Computed properties of Mn3Co2Ni7 (P2/m)

The starting structure is that of MnNi3 (Pm-3m), with 2/9 of the Ni replaced by Co in one ordered arrangement.

How was it computed?
PBEsol: plane-wave DFT, gave the structure
MACE-MPA-0: machine-learned potential, relaxed for itself
r2SCAN: meta-GGA DFT, at the PBEsol geometry

Computing times, on virtual CPUs of a shared Intel Xeon (Granite Rapids) server
Method | k-points | One run
PBEsol | 7×9×4 | 2 min on 8 CPUs
r2SCAN | 7×9×4 | 2.4 min on 6 CPUs
MACE-MPA-0 | n/a | under 1 s on 1 CPU
One run is the wall time to compute the 12-atom cell from scratch, at fixed geometry with those k-points, plus any analysis of its bands, orbitals and charges, which differs between methods.

The formation energy's elemental references include antiferromagnetic fcc Mn. The density of states is a broadened average over interpolated bands, and can be 20% or more from the value at the Fermi level itself. The spins were started parallel, and another order may lie lower. The k-mesh alone can make changes of about 3% in the density of states, so its trend here is hardly resolved.

Where are the atoms?
data_Mn3Co2Ni7
_symmetry_space_group_name_H-M 'P2/m'
_symmetry_Int_Tables_number 10
_cell_length_a 4.953
_cell_length_b 3.466
_cell_length_c 7.783
_cell_angle_alpha 90
_cell_angle_beta 107.36
_cell_angle_gamma 90
loop_
_atom_site_label
_atom_site_fract_x
_atom_site_fract_y
_atom_site_fract_z
Mn1 0.3295 0 0.1689
Mn2 0 0 0.5
Co1 0.1636 0.5 0.3341
Ni1 0.6654 0.5 0.3339
Ni2 0.5 0 0.5
Ni3 0.8311 0 0.1671
Ni4 0 0.5 0
Ni5 0.5 0.5 0

What is known of its stability?
At 0 K, MACE-MPA-0 finds no imaginary vibration in a supercell of 48 atoms.

What does the calculation predict?
Formation energy (eV/atom): PBEsol gives −0.040, MACE-MPA-0 gives −0.082
Spin moment per atom (μB): PBEsol gives 1.11, r2SCAN gives 1.54
Volume per atom (Å³): PBEsol gives 10.63, MACE-MPA-0 gives 11.43
Bulk modulus (GPa): MACE-MPA-0 gives 186
Density of states within 0.4 eV of E_F (states/eV per atom): PBEsol gives 1.29, r2SCAN gives 0.70

It has no band gap in PBEsol, and the states at the Fermi level are mainly Ni d, Mn d and Co d.